Zr2TiS3Se3 (R3)

The starting structure is that of ZrSSe (P3m1), with 1/3 of the Zr replaced by Ti in one ordered arrangement.

How was it computed?
Structure relaxed by PBE+D3(BJ) in the program VASP. Also run on that structure: GLLB-SC (GPAW). Relaxed separately: the machine-learned potential PET-OMAD-S+D3(BJ).

Computing times, on virtual CPUs of a shared server
Method | k-points | One run
PBE+D3(BJ) (VASP) | 5×5×5 | not given
GLLB-SC (GPAW) | 5×5×5 | 2.1 min on 2 CPUs
PET-OMAD-S+D3(BJ) | n/a | under 1 s on 1 CPU
One run is the wall time to compute the 9-atom cell from scratch, at fixed geometry with those k-points, plus any analysis of its bands, orbitals and charges, which differs between methods.

The formation energy's elemental references include the S8 molecule.

Where are the atoms?
The crystal is trigonal, R3 (No. 146, hexagonal axes), with a = 6.247 Å, c = 17.469 Å. Its sites are S 9b (0.0158, 0.3490, 0.2492); Ti 3a (0, 0, 0.6644); Se 9b (0.3429, 0.3333, 0.0889); Zr 3a (0, 0, 0.9939), 3a (0, 0, 0.3272). Zr has 3 S at 2.53 and 3 Se at 2.69 Å; Ti has 3 S at 2.45 and 3 Se at 2.57 Å.

What does the calculation predict?
Property | Method and value
Band gap (eV) | PBE+D3(BJ) gives 0.06, GLLB-SC gives 0.61
Formation energy (eV/atom) | PBE+D3(BJ) gives −1.409, PET-OMAD-S+D3(BJ) gives −1.427
Volume per atom (Å³) | PBE+D3(BJ) gives 21.87, PET-OMAD-S+D3(BJ) gives 20.35
Bulk modulus (GPa) | PET-OMAD-S+D3(BJ) gives 47
Harmonic-mean electron mass (m_e) | GLLB-SC gives 0.597
Harmonic-mean hole mass (m_e) | GLLB-SC gives 0.30

What is known of its stability?
At 0 K, PET-OMAD-S+D3(BJ) finds no imaginary vibration in a supercell of 72 atoms.